Relaxed structures: Ir2CoNiAl4

In Ir2CoNiAl4, one Ni atom in 4 was replaced by Fe, Ag or Au. All runs used one cell of 32 atoms, in which the atoms and the lattice relaxed.

Ir2CoNiAl4 (P4/mmm), spin-polarized, relaxed in r2SCAN:
{"group": "P4/mmm", "cell": {"a": 4.178, "c": 5.829}, "sites": [["Al", "4i", 0, 0.5, 0.2529], ["Co", "1d", 0.5, 0.5, 0.5], ["Ir", "1a", 0, 0, 0], ["Ir", "1b", 0, 0, 0.5], ["Ni", "1c", 0.5, 0.5, 0]]}

Ir2CoNiAl4 (P4/mmm), spin-polarized, relaxed in PBEsol:
{"group": "P4/mmm", "cell": {"a": 4.161, "c": 5.82}, "sites": [["Al", "4i", 0, 0.5, 0.2514], ["Co", "1d", 0.5, 0.5, 0.5], ["Ir", "1a", 0, 0, 0], ["Ir", "1b", 0, 0, 0.5], ["Ni", "1c", 0.5, 0.5, 0]]}

Ir2CoNiAl4 (P4/mmm), spin-polarized, relaxed in r2SCAN+rVV10:
{"group": "P4/mmm", "cell": {"a": 4.169, "c": 5.816}, "sites": [["Al", "4i", 0, 0.5, 0.2528], ["Co", "1d", 0.5, 0.5, 0.5], ["Ir", "1a", 0, 0, 0], ["Ir", "1b", 0, 0, 0.5], ["Ni", "1c", 0.5, 0.5, 0]]}

Ir2CoNiAl4 (P4/mmm), spin-polarized, relaxed in HSE06:
{"group": "P4/mmm", "cell": {"a": 4.187, "c": 5.822}, "sites": [["Al", "4i", 0, 0.5, 0.2536], ["Co", "1d", 0.5, 0.5, 0.5], ["Ir", "1a", 0, 0, 0], ["Ir", "1b", 0, 0, 0.5], ["Ni", "1c", 0.5, 0.5, 0]]}

Ir2CoNiAl4 (P4/mmm), spin-polarized, relaxed in HSEsol:
{"group": "P4/mmm", "cell": {"a": 4.157, "c": 5.788}, "sites": [["Al", "4i", 0, 0.5, 0.2536], ["Co", "1d", 0.5, 0.5, 0.5], ["Ir", "1a", 0, 0, 0], ["Ir", "1b", 0, 0, 0.5], ["Ni", "1c", 0.5, 0.5, 0]]}

Fe substituting for Ni in Ir2CoNiAl4 (P4/mmm), 1 in 4, spin-polarized, relaxed in r2SCAN:
{"group": "I4/mmm", "cell": {"a": 8.338, "c": 11.675}, "sites": [["Al", "16n", 0, 0.2454, 0.1255], ["Al", "16n", 0, 0.2505, 0.3734], ["Co", "4d", 0, 0.5, 0.25], ["Co", "4e", 0, 0, 0.2519], ["Fe", "2a", 0, 0, 0], ["Ir", "8f", 0.25, 0.25, 0.25], ["Ir", "8h", 0.2487, 0.2487, 0.5], ["Ni", "2b", 0, 0, 0.5], ["Ni", "4c", 0, 0.5, 0]]}

Fe substituting for Ni in Ir2CoNiAl4 (P4/mmm), 1 in 4, spin-polarized, relaxed in PBEsol:
{"group": "I4/mmm", "cell": {"a": 8.297, "c": 11.679}, "sites": [["Al", "16n", 0, 0.2462, 0.125], ["Al", "16n", 0, 0.2511, 0.3738], ["Co", "4d", 0, 0.5, 0.25], ["Co", "4e", 0, 0, 0.2511], ["Fe", "2a", 0, 0, 0], ["Ir", "8f", 0.25, 0.25, 0.25], ["Ir", "8h", 0.2489, 0.2489, 0.5], ["Ni", "2b", 0, 0, 0.5], ["Ni", "4c", 0, 0.5, 0]]}

Fe substituting for Ni in Ir2CoNiAl4 (P4/mmm), 1 in 4, spin-polarized, relaxed in r2SCAN+rVV10:
{"group": "I4/mmm", "cell": {"a": 8.317, "c": 11.652}, "sites": [["Al", "16n", 0, 0.2455, 0.1255], ["Al", "16n", 0, 0.2505, 0.3735], ["Co", "4d", 0, 0.5, 0.25], ["Co", "4e", 0, 0, 0.2519], ["Fe", "2a", 0, 0, 0], ["Ir", "8f", 0.25, 0.25, 0.25], ["Ir", "8h", 0.2488, 0.2488, 0.5], ["Ni", "2b", 0, 0, 0.5], ["Ni", "4c", 0, 0.5, 0]]}

Fe substituting for Ni in Ir2CoNiAl4 (P4/mmm), 1 in 4, spin-polarized, relaxed in HSE06:
{"group": "I4/mmm", "cell": {"a": 8.364, "c": 11.645}, "sites": [["Al", "16n", 0, 0.244, 0.1256], ["Al", "16n", 0, 0.2504, 0.3734], ["Co", "4d", 0, 0.5, 0.25], ["Co", "4e", 0, 0, 0.2525], ["Fe", "2a", 0, 0, 0], ["Ir", "8f", 0.25, 0.25, 0.25], ["Ir", "8h", 0.2489, 0.2489, 0.5], ["Ni", "2b", 0, 0, 0.5], ["Ni", "4c", 0, 0.5, 0]]}

Fe substituting for Ni in Ir2CoNiAl4 (P4/mmm), 1 in 4, spin-polarized, relaxed in HSEsol:
{"group": "I4/mmm", "cell": {"a": 8.3, "c": 11.577}, "sites": [["Al", "16n", 0, 0.244, 0.1256], ["Al", "16n", 0, 0.2503, 0.3734], ["Co", "4d", 0, 0.5, 0.25], ["Co", "4e", 0, 0, 0.2522], ["Fe", "2a", 0, 0, 0], ["Ir", "8f", 0.25, 0.25, 0.25], ["Ir", "8h", 0.2491, 0.2491, 0.5], ["Ni", "2b", 0, 0, 0.5], ["Ni", "4c", 0, 0.5, 0]]}

Ag substituting for Ni in Ir2CoNiAl4 (P4/mmm), 1 in 4, spin-polarized, relaxed in r2SCAN:
{"group": "I4/mmm", "cell": {"a": 8.425, "c": 11.667}, "sites": [["Ag", "2a", 0, 0, 0], ["Al", "16n", 0, 0.248, 0.3742], ["Al", "16n", 0, 0.2607, 0.1291], ["Co", "4d", 0, 0.5, 0.25], ["Co", "4e", 0, 0, 0.2503], ["Ir", "8f", 0.25, 0.25, 0.25], ["Ir", "8h", 0.2494, 0.2494, 0.5], ["Ni", "2b", 0, 0, 0.5], ["Ni", "4c", 0, 0.5, 0]]}

Ag substituting for Ni in Ir2CoNiAl4 (P4/mmm), 1 in 4, spin-polarized, relaxed in PBEsol:
{"group": "I4/mmm", "cell": {"a": 8.387, "c": 11.659}, "sites": [["Ag", "2a", 0, 0, 0], ["Al", "16n", 0, 0.248, 0.3746], ["Al", "16n", 0, 0.2608, 0.1286], ["Co", "4d", 0, 0.5, 0.25], ["Co", "4e", 0, 0, 0.2505], ["Ir", "8f", 0.25, 0.25, 0.25], ["Ir", "8h", 0.2495, 0.2495, 0.5], ["Ni", "2b", 0, 0, 0.5], ["Ni", "4c", 0, 0.5, 0]]}

Ag substituting for Ni in Ir2CoNiAl4 (P4/mmm), 1 in 4, spin-polarized, relaxed in r2SCAN+rVV10:
{"group": "I4/mmm", "cell": {"a": 8.405, "c": 11.642}, "sites": [["Ag", "2a", 0, 0, 0], ["Al", "16n", 0, 0.248, 0.3742], ["Al", "16n", 0, 0.2606, 0.1291], ["Co", "4d", 0, 0.5, 0.25], ["Co", "4e", 0, 0, 0.2502], ["Ir", "8f", 0.25, 0.25, 0.25], ["Ir", "8h", 0.2495, 0.2495, 0.5], ["Ni", "2b", 0, 0, 0.5], ["Ni", "4c", 0, 0.5, 0]]}

Ag substituting for Ni in Ir2CoNiAl4 (P4/mmm), 1 in 4, spin-polarized, relaxed in HSE06 (doubtful):
{"group": "I4/mmm", "cell": {"a": 8.447, "c": 11.654}, "sites": [["Ag", "2a", 0, 0, 0], ["Al", "16n", 0, 0.248, 0.3742], ["Al", "16n", 0, 0.2614, 0.1293], ["Co", "4d", 0, 0.5, 0.25], ["Co", "4e", 0, 0, 0.25], ["Ir", "8f", 0.25, 0.25, 0.25], ["Ir", "8h", 0.25, 0.25, 0.5], ["Ni", "2b", 0, 0, 0.5], ["Ni", "4c", 0, 0.5, 0]]}

Ag substituting for Ni in Ir2CoNiAl4 (P4/mmm), 1 in 4, spin-polarized, relaxed in HSEsol (doubtful):
{"group": "I4/mmm", "cell": {"a": 8.387, "c": 11.579}, "sites": [["Ag", "2a", 0, 0, 0], ["Al", "16n", 0, 0.2479, 0.3742], ["Al", "16n", 0, 0.2614, 0.1293], ["Co", "4d", 0, 0.5, 0.25], ["Co", "4e", 0, 0, 0.25], ["Ir", "8f", 0.25, 0.25, 0.25], ["Ir", "8h", 0.25, 0.25, 0.5], ["Ni", "2b", 0, 0, 0.5], ["Ni", "4c", 0, 0.5, 0]]}

Au substituting for Ni in Ir2CoNiAl4 (P4/mmm), 1 in 4, spin-polarized, relaxed in r2SCAN:
{"group": "I4/mmm", "cell": {"a": 8.429, "c": 11.665}, "sites": [["Al", "16n", 0, 0.2478, 0.3741], ["Al", "16n", 0, 0.2606, 0.1292], ["Au", "2a", 0, 0, 0], ["Co", "4d", 0, 0.5, 0.25], ["Co", "4e", 0, 0, 0.2493], ["Ir", "8f", 0.25, 0.25, 0.25], ["Ir", "8h", 0.249, 0.249, 0.5], ["Ni", "2b", 0, 0, 0.5], ["Ni", "4c", 0, 0.5, 0]]}

Au substituting for Ni in Ir2CoNiAl4 (P4/mmm), 1 in 4, spin-polarized, relaxed in PBEsol:
{"group": "I4/mmm", "cell": {"a": 8.395, "c": 11.647}, "sites": [["Al", "16n", 0, 0.2478, 0.3746], ["Al", "16n", 0, 0.2616, 0.1289], ["Au", "2a", 0, 0, 0], ["Co", "4d", 0, 0.5, 0.25], ["Co", "4e", 0, 0, 0.2488], ["Ir", "8f", 0.25, 0.25, 0.25], ["Ir", "8h", 0.2495, 0.2495, 0.5], ["Ni", "2b", 0, 0, 0.5], ["Ni", "4c", 0, 0.5, 0]]}

Au substituting for Ni in Ir2CoNiAl4 (P4/mmm), 1 in 4, spin-polarized, relaxed in r2SCAN+rVV10:
{"group": "I4/mmm", "cell": {"a": 8.409, "c": 11.639}, "sites": [["Al", "16n", 0, 0.2478, 0.3741], ["Al", "16n", 0, 0.2607, 0.1292], ["Au", "2a", 0, 0, 0], ["Co", "4d", 0, 0.5, 0.25], ["Co", "4e", 0, 0, 0.2492], ["Ir", "8f", 0.25, 0.25, 0.25], ["Ir", "8h", 0.2491, 0.2491, 0.5], ["Ni", "2b", 0, 0, 0.5], ["Ni", "4c", 0, 0.5, 0]]}

Au substituting for Ni in Ir2CoNiAl4 (P4/mmm), 1 in 4, spin-polarized, relaxed in HSE06 (doubtful):
{"group": "I4/mmm", "cell": {"a": 8.446, "c": 11.654}, "sites": [["Al", "16n", 0, 0.2481, 0.3743], ["Al", "16n", 0, 0.2607, 0.1296], ["Au", "2a", 0, 0, 0], ["Co", "4d", 0, 0.5, 0.25], ["Co", "4e", 0, 0, 0.2494], ["Ir", "8f", 0.25, 0.25, 0.25], ["Ir", "8h", 0.2497, 0.2497, 0.5], ["Ni", "2b", 0, 0, 0.5], ["Ni", "4c", 0, 0.5, 0]]}

Au substituting for Ni in Ir2CoNiAl4 (P4/mmm), 1 in 4, spin-polarized, relaxed in HSEsol:
{"group": "I4/mmm", "cell": {"a": 8.388, "c": 11.58}, "sites": [["Al", "16n", 0, 0.2479, 0.3743], ["Al", "16n", 0, 0.2609, 0.1296], ["Au", "2a", 0, 0, 0], ["Co", "4d", 0, 0.5, 0.25], ["Co", "4e", 0, 0, 0.2492], ["Ir", "8f", 0.25, 0.25, 0.25], ["Ir", "8h", 0.2498, 0.2498, 0.5], ["Ni", "2b", 0, 0, 0.5], ["Ni", "4c", 0, 0.5, 0]]}
